Computed properties of MgZr3Pt2PdIn2 (Amm2)

The starting structure is a calculated one from the Open Quantum Materials Database.

r2SCAN: meta-GGA DFT (our DFT code), gave the structure
HSE06: hybrid DFT (our DFT code), at the r2SCAN geometry
PBEsol: plane-wave DFT (our DFT code), relaxed for itself
SevenNet-0: machine-learned potential, relaxed for itself

Computing times, on virtual CPUs of a shared AMD EPYC server
Method | k-points | One run
r2SCAN (our DFT code) | 9×5×5 | 76 s on 1 CPU
r2SCAN (VASP) | 9×5×5 | not given
PBEsol (our DFT code) | 9×5×5 | 64 s on 1 CPU
v2-sregTM (VASP) | 9×5×5 | not given
r2SCAN+SOC (our DFT code) | 9×5×5 | 1.8 min on 2 CPUs
HSE06 (our DFT code) | 9×5×5 | 67 s on 8 CPUs
SevenNet-0 | n/a | under 1 s on 1 CPU
One run is the wall time to compute the 9-atom cell from scratch, at fixed geometry with those k-points, plus any analysis of its bands, orbitals and charges, which differs between methods.

HSE06 tends to make a metal's bands too wide and its moments too large, so a GGA is often nearer to measurement. The density of states is a broadened average over interpolated bands, and can be 20% or more from the value at the Fermi level itself.

{"space_group": "Amm2 (No. 38)", "abc_angstrom": [3.557, 13.158, 7.405], "angles": [90, 90, 90], "sites": [["Mg", "2a", 0, 0, 0.0055], ["Zr", "2b", 0.5, 0, 0.671], ["Zr", "4e", 0.5, 0.1991, 0.052], ["Pd", "2b", 0.5, 0, 0.2598], ["In", "4d", 0, 0.1333, 0.391], ["Pt", "4d", 0, 0.3372, 0.2682]]}

Property | Method and value
Formation energy (eV/atom) | r2SCAN gives −0.833, PBEsol gives −0.760, SevenNet-0 gives −0.752
Volume per atom (Å³) | r2SCAN gives 19.26, PBEsol gives 18.82, SevenNet-0 gives 19.64
Bulk modulus (GPa) | PBEsol gives 140, SevenNet-0 gives 119
Density of states at E_F (states/eV per atom) | r2SCAN gives 0.40, HSE06 gives 0.32, PBEsol gives 0.44
Shear modulus (GPa) | PBEsol gives 59, SevenNet-0 gives 22
Debye temperature from elasticity (K) | PBEsol gives 304, SevenNet-0 gives 187
Highest phonon at Γ (cm⁻¹) | PBEsol gives 320, SevenNet-0 gives 266

It has no band gap in r2SCAN. It has none in HSE06 either.

At 0 K, PBEsol finds no imaginary vibration at the zone centre.